Relaxed structures: Mg4Ag3Ga

In Mg4Ag3Ga, one Mg atom in 16 (8-fold site) was replaced by In or Sn. All runs used one cell of 32 atoms, in which the atoms and the lattice relaxed.

Mg4Ag3Ga (P4/mmm), relaxed in r2SCAN:
{"group": "P4/mmm", "cell": {"a": 3.298, "c": 13.356}, "sites": [["Ag", "1c", 0.5, 0.5, 0], ["Ag", "2h", 0.5, 0.5, 0.248], ["Ga", "1d", 0.5, 0.5, 0.5], ["Mg", "2g", 0, 0, 0.1242], ["Mg", "2g", 0, 0, 0.3713]]}

Mg4Ag3Ga (P4/mmm), relaxed in PBEsol:
{"group": "P4/mmm", "cell": {"a": 3.264, "c": 13.457}, "sites": [["Ag", "1c", 0.5, 0.5, 0], ["Ag", "2h", 0.5, 0.5, 0.2454], ["Ga", "1d", 0.5, 0.5, 0.5], ["Mg", "2g", 0, 0, 0.1227], ["Mg", "2g", 0, 0, 0.3677]]}

Mg4Ag3Ga (P4/mmm), relaxed in HSE06:
{"group": "P4/mmm", "cell": {"a": 3.322, "c": 13.471}, "sites": [["Ag", "1c", 0.5, 0.5, 0], ["Ag", "2h", 0.5, 0.5, 0.2474], ["Ga", "1d", 0.5, 0.5, 0.5], ["Mg", "2g", 0, 0, 0.1239], ["Mg", "2g", 0, 0, 0.37]]}

In substituting for Mg (8-fold site) in Mg4Ag3Ga (P4/mmm), 1 in 16, relaxed in r2SCAN:
{"group": "I4mm", "cell": {"a": 6.646, "c": 26.433}, "sites": [["Ag", "8c", 0.242, 0.242, 0.6257], ["Ag", "8c", 0.2459, 0.2459, 0.499], ["Ag", "8c", 0.2466, 0.2466, 0.8752], ["Ga", "8c", 0.2448, 0.2448, 0.2501], ["In", "2a", 0, 0, 0.0631], ["Mg", "2a", 0, 0, 0.1849], ["Mg", "2a", 0, 0, 0.3154], ["Mg", "2a", 0, 0, 0.4364], ["Mg", "2a", 0, 0, 0.5617], ["Mg", "2a", 0, 0, 0.689], ["Mg", "2a", 0, 0, 0.8119], ["Mg", "2a", 0, 0, 0.9378], ["Mg", "4b", 0, 0.5, 0.0624], ["Mg", "4b", 0, 0.5, 0.1871], ["Mg", "4b", 0, 0.5, 0.3136], ["Mg", "4b", 0, 0.5, 0.4369]]}

In substituting for Mg (8-fold site) in Mg4Ag3Ga (P4/mmm), 1 in 16, relaxed in PBEsol:
{"group": "I4mm", "cell": {"a": 6.595, "c": 26.478}, "sites": [["Ag", "8c", 0.2411, 0.2411, 0.6245], ["Ag", "8c", 0.2455, 0.2455, 0.8763], ["Ag", "8c", 0.2459, 0.2459, 0.499], ["Ga", "8c", 0.2427, 0.2427, 0.2501], ["In", "2a", 0, 0, 0.0626], ["Mg", "2a", 0, 0, 0.1825], ["Mg", "2a", 0, 0, 0.3176], ["Mg", "2a", 0, 0, 0.4368], ["Mg", "2a", 0, 0, 0.5609], ["Mg", "2a", 0, 0, 0.6883], ["Mg", "2a", 0, 0, 0.8127], ["Mg", "2a", 0, 0, 0.9387], ["Mg", "4b", 0, 0.5, 0.0618], ["Mg", "4b", 0, 0.5, 0.1855], ["Mg", "4b", 0, 0.5, 0.3151], ["Mg", "4b", 0, 0.5, 0.4376]]}

In substituting for Mg (8-fold site) in Mg4Ag3Ga (P4/mmm), 1 in 16, relaxed in HSE06:
{"group": "I4mm", "cell": {"a": 6.702, "c": 26.587}, "sites": [["Ag", "8c", 0.2408, 0.2408, 0.6253], ["Ag", "8c", 0.2458, 0.2458, 0.8755], ["Ag", "8c", 0.2459, 0.2459, 0.4992], ["Ga", "8c", 0.243, 0.243, 0.25], ["In", "2a", 0, 0, 0.0632], ["Mg", "2a", 0, 0, 0.1836], ["Mg", "2a", 0, 0, 0.3164], ["Mg", "2a", 0, 0, 0.4366], ["Mg", "2a", 0, 0, 0.5614], ["Mg", "2a", 0, 0, 0.6891], ["Mg", "2a", 0, 0, 0.8117], ["Mg", "2a", 0, 0, 0.9382], ["Mg", "4b", 0, 0.5, 0.0622], ["Mg", "4b", 0, 0.5, 0.1866], ["Mg", "4b", 0, 0.5, 0.3139], ["Mg", "4b", 0, 0.5, 0.4372]]}

Sn substituting for Mg (8-fold site) in Mg4Ag3Ga (P4/mmm), 1 in 16, relaxed in r2SCAN:
{"group": "I4mm", "cell": {"a": 6.729, "c": 25.872}, "sites": [["Ag", "8c", 0.2398, 0.2398, 0.6265], ["Ag", "8c", 0.2424, 0.2424, 0.4988], ["Ag", "8c", 0.2459, 0.2459, 0.8747], ["Ga", "8c", 0.2451, 0.2451, 0.2501], ["Mg", "2a", 0, 0, 0.1855], ["Mg", "2a", 0, 0, 0.3144], ["Mg", "2a", 0, 0, 0.4356], ["Mg", "2a", 0, 0, 0.5622], ["Mg", "2a", 0, 0, 0.6898], ["Mg", "2a", 0, 0, 0.8113], ["Mg", "2a", 0, 0, 0.9382], ["Mg", "4b", 0, 0.5, 0.0625], ["Mg", "4b", 0, 0.5, 0.1877], ["Mg", "4b", 0, 0.5, 0.3128], ["Mg", "4b", 0, 0.5, 0.4369], ["Sn", "2a", 0, 0, 0.063]]}

Sn substituting for Mg (8-fold site) in Mg4Ag3Ga (P4/mmm), 1 in 16, relaxed in PBEsol:
{"group": "I4mm", "cell": {"a": 6.646, "c": 26.164}, "sites": [["Ag", "8c", 0.2385, 0.2385, 0.6253], ["Ag", "8c", 0.2429, 0.2429, 0.4988], ["Ag", "8c", 0.2449, 0.2449, 0.8758], ["Ga", "8c", 0.2425, 0.2425, 0.2501], ["Mg", "2a", 0, 0, 0.1828], ["Mg", "2a", 0, 0, 0.3169], ["Mg", "2a", 0, 0, 0.436], ["Mg", "2a", 0, 0, 0.5612], ["Mg", "2a", 0, 0, 0.6894], ["Mg", "2a", 0, 0, 0.8121], ["Mg", "2a", 0, 0, 0.939], ["Mg", "4b", 0, 0.5, 0.062], ["Mg", "4b", 0, 0.5, 0.1861], ["Mg", "4b", 0, 0.5, 0.3144], ["Mg", "4b", 0, 0.5, 0.4376], ["Sn", "2a", 0, 0, 0.0625]]}

Sn substituting for Mg (8-fold site) in Mg4Ag3Ga (P4/mmm), 1 in 16, relaxed in HSE06:
{"group": "I4mm", "cell": {"a": 6.803, "c": 25.861}, "sites": [["Ag", "8c", 0.2407, 0.2407, 0.6264], ["Ag", "8c", 0.2425, 0.2425, 0.4991], ["Ag", "8c", 0.2459, 0.2459, 0.8746], ["Ga", "8c", 0.2454, 0.2454, 0.2499], ["Mg", "2a", 0, 0, 0.1855], ["Mg", "2a", 0, 0, 0.3142], ["Mg", "2a", 0, 0, 0.4357], ["Mg", "2a", 0, 0, 0.5625], ["Mg", "2a", 0, 0, 0.6894], ["Mg", "2a", 0, 0, 0.8111], ["Mg", "2a", 0, 0, 0.9384], ["Mg", "4b", 0, 0.5, 0.0626], ["Mg", "4b", 0, 0.5, 0.1877], ["Mg", "4b", 0, 0.5, 0.3125], ["Mg", "4b", 0, 0.5, 0.437], ["Sn", "2a", 0, 0, 0.063]]}
